Relaxed structures: Hf9Ni11

In Hf9Ni11, every Ni atom was replaced by Co or Pd. Each began in the structure of Hf9Ni11, and the atoms and the lattice relaxed within its symmetry.

Hf9Co11 (I4/m), relaxed in PBEsol:
{"group": "I4/m", "cell": {"a": 9.465, "c": 6.459}, "sites": [["Co", "2b", 0, 0, 0.5], ["Co", "4d", 0, 0.5, 0.25], ["Co", "16i", 0.1064, 0.793, 0.2206], ["Hf", "2a", 0, 0, 0], ["Hf", "8h", 0.0896, 0.2603, 0.5], ["Hf", "8h", 0.0924, 0.3104, 0]]}

Hf9Pd11 (I4/m), unstable to distortion according to a learned potential, relaxed in PBEsol:
{"group": "I4/m", "cell": {"a": 10.21, "c": 6.736}, "sites": [["Hf", "2a", 0, 0, 0], ["Hf", "8h", 0.0849, 0.2603, 0.5], ["Hf", "8h", 0.0956, 0.3075, 0], ["Pd", "2b", 0, 0, 0.5], ["Pd", "4d", 0, 0.5, 0.25], ["Pd", "16i", 0.1122, 0.7781, 0.2132]]}

Hf9Pd11 (I4/m), held on the lattice of Hf9Ni11, relaxed in r2SCAN:
{"group": "I4/m", "cell": {"a": 9.811, "c": 6.383}, "sites": [["Hf", "2a", 0, 0, 0], ["Hf", "8h", 0.0846, 0.2654, 0.5], ["Hf", "8h", 0.0972, 0.307, 0], ["Pd", "2b", 0, 0, 0.5], ["Pd", "4d", 0, 0.5, 0.25], ["Pd", "16i", 0.1095, 0.784, 0.2184]]}

Hf9Pd11 (I4/m), held on the lattice of Hf9Ni11, relaxed in PBEsol:
{"group": "I4/m", "cell": {"a": 9.762, "c": 6.345}, "sites": [["Hf", "2a", 0, 0, 0], ["Hf", "8h", 0.0849, 0.2684, 0.5], ["Hf", "8h", 0.0981, 0.3067, 0], ["Pd", "2b", 0, 0, 0.5], ["Pd", "4d", 0, 0.5, 0.25], ["Pd", "16i", 0.1087, 0.786, 0.22]]}
